Hg4PbSe4Te (Imm2)

Hg4PbSe4Te was built from Hg4ZnSe4Te (Imm2; itself made from HgSe by substitution) by replacing Zn by Pb.

Structure relaxed by r2SCAN in the program VASP. Also run on that structure: the hybrid HSE06 (VASP). Relaxed separately: PBEsol (VASP).

Computing times, on virtual CPUs of a shared Intel Xeon server
Method | k-points | One run
r2SCAN (VASP) | 6×6×6 | 4.5 min on 12 CPUs
PBEsol (VASP) | 6×6×6 | 3.2 min on 2 CPUs
HSE06 (VASP) | 3×3×3 | 4.5 min on 16 CPUs
HSEsol (VASP) | 3×3×3 | 4.3 min on 16 CPUs
One run is the wall time to compute the 10-atom cell from scratch, at fixed geometry with those k-points, plus any analysis of its bands, orbitals and charges, which differs between methods.

A machine-learned potential finds that this structure, once disturbed, distorts and gains at least 23 meV per atom. Spin-orbit coupling is left out of the properties listed below, though the crystal holds Hg, Pb and Te.

Band gap (eV): r2SCAN gives 0.18, HSE06 gives 0.48, PBEsol gives 0.00
Formation energy (eV/atom): r2SCAN gives −0.233, PBEsol gives −0.166
Volume per atom (Å³): r2SCAN gives 32.74, PBEsol gives 31.93

The r2SCAN gap is so narrow that the bands may be crossed or inverted. mBJ in the program VASP has no result, as it failed a test of convergence.

At 0 K, the machine-learned potential PET-OMat-S+D3(BJ) finds a vibration that is very soft or unstable.

The crystal is orthorhombic (Imm2). Its primitive cell in JSON:
{"lattice_angstrom": [[0.0, 4.4658, 0.0], [4.5325, 0.0, 0.0], [-2.2663, 2.2329, -16.1727]], "species": ["Pb", "Se", "Se", "Se", "Se", "Te", "Hg", "Hg", "Hg", "Hg"], "fractional": [[0.1934, 0.8066, 0.6132], [0.952, 0.548, 0.096], [0.3603, 0.1397, 0.2794], [0.1353, 0.3647, 0.7294], [0.5436, 0.9564, 0.9129], [0.7611, 0.7389, 0.4778], [0.9971, 0.0029, 0.0059], [0.4054, 0.5946, 0.1891], [0.8133, 0.1867, 0.3734], [0.5886, 0.4114, 0.8229]]}